Relaxed structures: MnCoGe2

In MnCoGe2, one Co atom in 9 was replaced by Pd or Ir. All runs used one cell of 36 atoms, in which the atoms and the lattice relaxed.

Pd substituting for Co in MnCoGe2 (P6/mmm), 1 in 9, spin-polarized, relaxed in PBEsol:
{"group": "C2/m", "cell": {"a": 14.993, "b": 8.633, "c": 9.306, "beta": 122.48}, "sites": [["Co", "4e", 0.25, 0.25, 0], ["Co", "4i", 0.1694, 0, 0.0009], ["Co", "8j", 0.0835, 0.2406, 0.0011], ["Ge", "2a", 0, 0, 0], ["Ge", "2d", 0, 0.5, 0.5], ["Ge", "4i", 0.1686, 0, 0.5046], ["Ge", "4i", 0.1735, 0.5, 0.0009], ["Ge", "8j", 0.0821, 0.3181, 0.2483], ["Ge", "8j", 0.0855, 0.1658, 0.7557], ["Ge", "8j", 0.2495, 0.1653, 0.2458], ["Mn", "2c", 0, 0, 0.5], ["Mn", "4f", 0.25, 0.25, 0.5], ["Mn", "4i", 0.1643, 0.5, 0.4946], ["Mn", "8j", 0.0836, 0.2492, 0.5019], ["Pd", "2b", 0, 0.5, 0]]}

Ir substituting for Co in MnCoGe2 (P6/mmm), 1 in 9, spin-polarized, relaxed in PBEsol:
{"group": "C2/m", "cell": {"a": 14.939, "b": 8.679, "c": 9.285, "beta": 122.44}, "sites": [["Co", "4e", 0.25, 0.25, 0], ["Co", "4i", 0.1736, 0, 0.0003], ["Co", "8j", 0.0828, 0.2346, 0.0009], ["Ge", "2a", 0, 0, 0], ["Ge", "2d", 0, 0.5, 0.5], ["Ge", "4i", 0.1684, 0, 0.5043], ["Ge", "4i", 0.1696, 0.5, 0.0005], ["Ge", "8j", 0.0817, 0.3195, 0.2463], ["Ge", "8j", 0.0861, 0.1652, 0.7559], ["Ge", "8j", 0.2496, 0.1645, 0.2453], ["Ir", "2b", 0, 0.5, 0], ["Mn", "2c", 0, 0, 0.5], ["Mn", "4f", 0.25, 0.25, 0.5], ["Mn", "4i", 0.1651, 0.5, 0.4965], ["Mn", "8j", 0.0833, 0.2492, 0.5008]]}
